Computed properties of LaTiFe4Si4 (C2/m)

LaTiFe4Si4 was derived from LaZrFe4Si4 (C2/m; itself made from Fe2ZrSi2 by substitution) by replacing Zr by Ti.

Method
VASP relaxed the cell in PBE, with PBE PAW potentials (Si, Ti_sv, Fe, La), a 450 eV cutoff, Gaussian smearing of 0.1 eV. That geometry also served for r2SCAN+rVV10 (VASP). A copy was also relaxed with the machine-learned potential SevenNet-0.

Computing times, on virtual CPUs of a shared server
Method | k-points | One run
PBE (VASP) | 8×8×4 | 4.6 min on 16 CPUs
r2SCAN+rVV10 (VASP) | 8×8×4 | 43 min on 16 CPUs
SevenNet-0 | n/a | under 1 s on 1 CPU
One run is the wall time to compute the 10-atom cell from scratch, at fixed geometry with those k-points, plus any analysis of its bands, orbitals and charges, which differs between methods.

The spins were started parallel, and another order may lie lower.

Structure
The crystal is monoclinic (C2/m). Its primitive cell in JSON:
{"lattice_angstrom": [[5.1094, -1.9658, 0.0536], [5.1094, 1.9658, 0.0536], [-2.9786, 0.0, 7.2409]], "species": ["Si", "Si", "Si", "Si", "Fe", "Fe", "Fe", "Fe", "Ti", "La"], "fractional": [[0.6364, 0.6364, 0.8076], [0.3762, 0.3762, 0.6757], [0.6238, 0.6238, 0.3243], [0.3636, 0.3636, 0.1924], [0.7547, 0.7547, 0.6194], [0.2523, 0.2523, 0.8701], [0.7477, 0.7477, 0.1299], [0.2453, 0.2453, 0.3806], [0.0, 0.0, 0.5], [0.0, 0.0, 0.0]]}

Properties
Method | Formation energy (eV/atom) | Spin moment per atom (μB) | Volume per atom (Å³) | Bulk modulus (GPa)
PBE | −0.480 | 0.05 | 14.61 | n/a
SevenNet-0 | −0.581 | n/a | 14.45 | 162
r2SCAN+rVV10 | n/a | 0.36 | n/a | n/a

It has no band gap in PBE, and the states at the Fermi level are mainly Fe d. Local-orbital PBE in the program CP2K has no result, as it failed a test of convergence.

Stability
At 0 K, SevenNet-0 finds no imaginary vibration in a supercell of 80 atoms.